Relaxed structures: Pb2SnS3

The crystal structure of Pb2SnS3 was changed from Immm to Imm2 or Pmmn. The composition was held, and the atoms and the lattice relaxed within each structure's symmetry.

Pb2SnS3 (Immm), started as Immm, relaxed in PBEsol (our DFT code):
{"group": "Immm", "cell": {"a": 4.132, "b": 5.85, "c": 12.407}, "sites": [["Pb", "4i", 0, 0, 0.3324], ["S", "2d", 0, 0.5, 0], ["S", "4j", 0, 0.5, 0.3389], ["Sn", "2a", 0, 0, 0]]}

Pb2SnS3 (Immm), started as Immm, relaxed in SOGGA (VASP):
{"group": "Immm", "cell": {"a": 4.11, "b": 5.819, "c": 12.343}, "sites": [["Pb", "4j", 0, 0.5, 0.1678], ["S", "2c", 0, 0, 0.5], ["S", "4i", 0, 0, 0.1608], ["Sn", "2b", 0, 0.5, 0.5]]}

Pb2SnS3 (Immm), started as Immm, relaxed in LDA (GPAW):
{"group": "Immm", "cell": {"a": 4.087, "b": 5.787, "c": 12.275}, "sites": [["Pb", "4j", 0, 0.5, 0.1677], ["S", "2c", 0, 0, 0.5], ["S", "4i", 0, 0, 0.1611], ["Sn", "2b", 0, 0.5, 0.5]]}

Pb2SnS3 (Immm), started as Immm, relaxed in HISS (our DFT code):
{"group": "Immm", "cell": {"a": 4.185, "b": 5.914, "c": 12.55}, "sites": [["Pb", "4j", 0, 0.5, 0.1668], ["S", "2c", 0, 0, 0.5], ["S", "4i", 0, 0, 0.1625], ["Sn", "2b", 0, 0.5, 0.5]]}

Pb2SnS3 (Immm), started as Imm2, relaxed in LDA (CP2K):
{"group": "Immm", "cell": {"a": 4.077, "b": 5.771, "c": 12.242}, "sites": [["Pb", "4i", 0, 0, 0.3324], ["S", "2d", 0, 0.5, 0], ["S", "4j", 0, 0.5, 0.3379], ["Sn", "2a", 0, 0, 0]]}

Pb2SnS3 (Pmmn), relaxed in PBEsol (our DFT code):
{"group": "Pmmn", "origin": 2, "cell": {"a": 4.127, "b": 12.389, "c": 5.881}, "sites": [["Pb", "4e", 0.25, 0.5821, 0.2488], ["S", "2a", 0.25, 0.25, 0.7725], ["S", "4e", 0.25, 0.5885, 0.7552], ["Sn", "2a", 0.25, 0.25, 0.2394]]}

Pb2SnS3 (Pmmn), relaxed in SOGGA (VASP):
{"group": "Pmmn", "origin": 2, "cell": {"a": 4.102, "b": 12.324, "c": 5.838}, "sites": [["Pb", "4e", 0.25, 0.582, 0.2493], ["S", "2a", 0.25, 0.25, 0.7669], ["S", "4e", 0.25, 0.5892, 0.7533], ["Sn", "2a", 0.25, 0.25, 0.2419]]}

Pb2SnS3 (Pmmn), relaxed in LDA (GPAW):
{"group": "Pmmn", "origin": 2, "cell": {"a": 4.078, "b": 12.256, "c": 5.805}, "sites": [["Pb", "4e", 0.25, 0.5821, 0.2497], ["S", "2a", 0.25, 0.25, 0.7651], ["S", "4e", 0.25, 0.5891, 0.7527], ["Sn", "2a", 0.25, 0.25, 0.2419]]}

Pb2SnS3 (Pmmn), relaxed in r2SCAN (our DFT code):
{"group": "Pmmn", "origin": 2, "cell": {"a": 4.186, "b": 12.544, "c": 6.079}, "sites": [["Pb", "4e", 0.25, 0.5818, 0.2379], ["S", "2a", 0.25, 0.25, 0.8082], ["S", "4e", 0.25, 0.5856, 0.7721], ["Sn", "2a", 0.25, 0.25, 0.2344]]}

Pb2SnS3 (Pmmn), relaxed in HSE06 (our DFT code):
{"group": "Pmmn", "origin": 2, "cell": {"a": 4.186, "b": 12.552, "c": 6.128}, "sites": [["Pb", "4e", 0.25, 0.5817, 0.2323], ["S", "2a", 0.25, 0.25, 0.8098], ["S", "4e", 0.25, 0.5856, 0.7795], ["Sn", "2a", 0.25, 0.25, 0.23]]}

Pb2SnS3 (Pmmn), relaxed in HISS (our DFT code):
{"group": "Pmmn", "origin": 2, "cell": {"a": 4.17, "b": 12.51, "c": 6.167}, "sites": [["Pb", "4e", 0.25, 0.5821, 0.2299], ["S", "2a", 0.25, 0.25, 0.8215], ["S", "4e", 0.25, 0.585, 0.7877], ["Sn", "2a", 0.25, 0.25, 0.2321]]}
